Relaxed structures: MgCdZn2Te4

One point defect at a time was put into MgCdZn2Te4: Mg vacancy; Cd-on-Zn antisite (site 1 of 2); Cd vacancy. The perfect cell has 40 atoms. Its lattice was held, and the atoms relaxed.

MgCdZn2Te4 (I-4), relaxed in r2SCAN+rVV10:
{"group": "I-4", "cell": {"a": 6.304, "c": 12.451}, "sites": [["Cd", "2d", 0, 0.5, 0.75], ["Mg", "2b", 0, 0, 0.5], ["Te", "8g", 0.2283, 0.7471, 0.1236], ["Zn", "2a", 0, 0, 0], ["Zn", "2c", 0, 0.5, 0.25]]}

A neutral Mg vacancy in MgCdZn2Te4 (I-4), 40-atom cell, relaxed in r2SCAN:
{"group": "I-4", "cell": {"a": 14.167, "c": 12.524}, "sites": [["Cd", "2c", 0, 0.5, 0.25], ["Cd", "8g", 0.1012, 0.8057, 0.7437], ["Mg", "8g", 0.0993, 0.2995, 0.9993], ["Te", "8g", 0.0407, 0.1489, 0.3878], ["Te", "8g", 0.0414, 0.645, 0.6232], ["Te", "8g", 0.0551, 0.1413, 0.8741], ["Te", "8g", 0.0589, 0.6567, 0.1258], ["Te", "8g", 0.2427, 0.2458, 0.6246], ["Zn", "2a", 0, 0, 0], ["Zn", "2d", 0, 0.5, 0.75], ["Zn", "8g", 0.0964, 0.8016, 0.2557], ["Zn", "8g", 0.0996, 0.2961, 0.4966]]}

A neutral Mg vacancy in MgCdZn2Te4 (I-4), 40-atom cell, relaxed in PBEsol:
{"group": "I-4", "cell": {"a": 14.06, "c": 12.423}, "sites": [["Cd", "2c", 0, 0.5, 0.25], ["Cd", "8g", 0.1015, 0.8064, 0.743], ["Mg", "8g", 0.0986, 0.2999, 0.9994], ["Te", "8g", 0.04, 0.1453, 0.3907], ["Te", "8g", 0.0404, 0.6457, 0.6236], ["Te", "8g", 0.0546, 0.1408, 0.8732], ["Te", "8g", 0.0603, 0.6565, 0.1268], ["Te", "8g", 0.2427, 0.246, 0.6255], ["Zn", "2a", 0, 0, 0], ["Zn", "2d", 0, 0.5, 0.75], ["Zn", "8g", 0.0955, 0.8021, 0.2567], ["Zn", "8g", 0.1, 0.2948, 0.4962]]}

A neutral Mg vacancy in MgCdZn2Te4 (I-4), 40-atom cell, relaxed in r2SCAN+rVV10:
{"group": "I-4", "cell": {"a": 14.097, "c": 12.451}, "sites": [["Cd", "2c", 0, 0.5, 0.25], ["Cd", "8g", 0.1013, 0.8063, 0.7429], ["Mg", "8g", 0.0988, 0.2997, 0.9994], ["Te", "8g", 0.0399, 0.1466, 0.39], ["Te", "8g", 0.041, 0.6451, 0.6231], ["Te", "8g", 0.055, 0.1413, 0.8738], ["Te", "8g", 0.0595, 0.6569, 0.1262], ["Te", "8g", 0.2431, 0.246, 0.625], ["Zn", "2a", 0, 0, 0], ["Zn", "2d", 0, 0.5, 0.75], ["Zn", "8g", 0.096, 0.802, 0.2565], ["Zn", "8g", 0.0999, 0.2953, 0.4964]]}

A neutral Cd-on-Zn antisite (site 1 of 2) in MgCdZn2Te4 (I-4), 40-atom cell, relaxed in r2SCAN:
{"group": "I-4", "cell": {"a": 14.167, "c": 12.524}, "sites": [["Cd", "2a", 0, 0, 0], ["Cd", "2c", 0, 0.5, 0.25], ["Cd", "8g", 0.1015, 0.7985, 0.7463], ["Mg", "2b", 0, 0, 0.5], ["Mg", "8g", 0.0983, 0.3018, 0.9996], ["Te", "8g", 0.0404, 0.6435, 0.6221], ["Te", "8g", 0.0443, 0.1583, 0.3773], ["Te", "8g", 0.0579, 0.1497, 0.8681], ["Te", "8g", 0.0586, 0.6559, 0.125], ["Te", "8g", 0.2444, 0.2459, 0.6213], ["Zn", "2d", 0, 0.5, 0.75], ["Zn", "8g", 0.1012, 0.3001, 0.4994], ["Zn", "8g", 0.1015, 0.7979, 0.2539]]}

A neutral Cd-on-Zn antisite (site 1 of 2) in MgCdZn2Te4 (I-4), 40-atom cell, relaxed in PBEsol:
{"group": "I-4", "cell": {"a": 14.06, "c": 12.423}, "sites": [["Cd", "2a", 0, 0, 0], ["Cd", "2c", 0, 0.5, 0.25], ["Cd", "8g", 0.1015, 0.7986, 0.7462], ["Mg", "2b", 0, 0, 0.5], ["Mg", "8g", 0.0981, 0.3017, 0.9997], ["Te", "8g", 0.04, 0.6438, 0.6225], ["Te", "8g", 0.0446, 0.1589, 0.3769], ["Te", "8g", 0.0575, 0.1489, 0.8676], ["Te", "8g", 0.0592, 0.6555, 0.1256], ["Te", "8g", 0.2439, 0.2464, 0.6218], ["Zn", "2d", 0, 0.5, 0.75], ["Zn", "8g", 0.1012, 0.3002, 0.4995], ["Zn", "8g", 0.1015, 0.7979, 0.2541]]}

A neutral Cd-on-Zn antisite (site 1 of 2) in MgCdZn2Te4 (I-4), 40-atom cell, relaxed in r2SCAN+rVV10:
{"group": "I-4", "cell": {"a": 14.097, "c": 12.451}, "sites": [["Cd", "2a", 0, 0, 0], ["Cd", "2c", 0, 0.5, 0.25], ["Cd", "8g", 0.1017, 0.7985, 0.7461], ["Mg", "2b", 0, 0, 0.5], ["Mg", "8g", 0.098, 0.3018, 0.9996], ["Te", "8g", 0.0403, 0.6434, 0.622], ["Te", "8g", 0.0442, 0.1584, 0.3774], ["Te", "8g", 0.0578, 0.1496, 0.8678], ["Te", "8g", 0.0587, 0.6559, 0.1252], ["Te", "8g", 0.2445, 0.246, 0.6212], ["Zn", "2d", 0, 0.5, 0.75], ["Zn", "8g", 0.1013, 0.3001, 0.4994], ["Zn", "8g", 0.1016, 0.7979, 0.2541]]}

A neutral Cd vacancy in MgCdZn2Te4 (I-4), 40-atom cell, relaxed in r2SCAN:
{"group": "I-4", "cell": {"a": 14.167, "c": 12.524}, "sites": [["Cd", "8g", 0.0993, 0.3002, 0], ["Mg", "2d", 0, 0.5, 0.75], ["Mg", "8g", 0.0962, 0.8031, 0.2564], ["Te", "8g", 0.0414, 0.1445, 0.8723], ["Te", "8g", 0.0437, 0.658, 0.6253], ["Te", "8g", 0.0564, 0.1452, 0.3857], ["Te", "8g", 0.0566, 0.6436, 0.1287], ["Te", "8g", 0.2411, 0.7456, 0.8725], ["Zn", "2a", 0, 0, 0], ["Zn", "2c", 0, 0.5, 0.25], ["Zn", "8g", 0.1004, 0.2961, 0.4965], ["Zn", "8g", 0.1011, 0.8047, 0.7444]]}

A neutral Cd vacancy in MgCdZn2Te4 (I-4), 40-atom cell, relaxed in PBEsol:
{"group": "I-4", "cell": {"a": 14.06, "c": 12.423}, "sites": [["Cd", "8g", 0.0992, 0.3004, 0.0001], ["Mg", "2d", 0, 0.5, 0.75], ["Mg", "8g", 0.0944, 0.8034, 0.258], ["Te", "8g", 0.041, 0.1449, 0.8724], ["Te", "8g", 0.0437, 0.6589, 0.6247], ["Te", "8g", 0.0562, 0.1407, 0.3903], ["Te", "8g", 0.0567, 0.6433, 0.1283], ["Te", "8g", 0.2406, 0.7462, 0.8725], ["Zn", "2a", 0, 0, 0], ["Zn", "2c", 0, 0.5, 0.25], ["Zn", "8g", 0.1007, 0.2951, 0.4957], ["Zn", "8g", 0.1015, 0.8056, 0.7435]]}

A neutral Cd vacancy in MgCdZn2Te4 (I-4), 40-atom cell, relaxed in r2SCAN+rVV10:
{"group": "I-4", "cell": {"a": 14.097, "c": 12.451}, "sites": [["Cd", "8g", 0.0991, 0.3003, 0.0001], ["Mg", "2d", 0, 0.5, 0.75], ["Mg", "8g", 0.0953, 0.8034, 0.2575], ["Te", "8g", 0.0414, 0.1445, 0.8721], ["Te", "8g", 0.0434, 0.6582, 0.6251], ["Te", "8g", 0.0559, 0.1426, 0.3884], ["Te", "8g", 0.057, 0.6437, 0.1289], ["Te", "8g", 0.2408, 0.746, 0.8721], ["Zn", "2a", 0, 0, 0], ["Zn", "2c", 0, 0.5, 0.25], ["Zn", "8g", 0.1007, 0.2954, 0.4961], ["Zn", "8g", 0.1011, 0.8053, 0.7435]]}
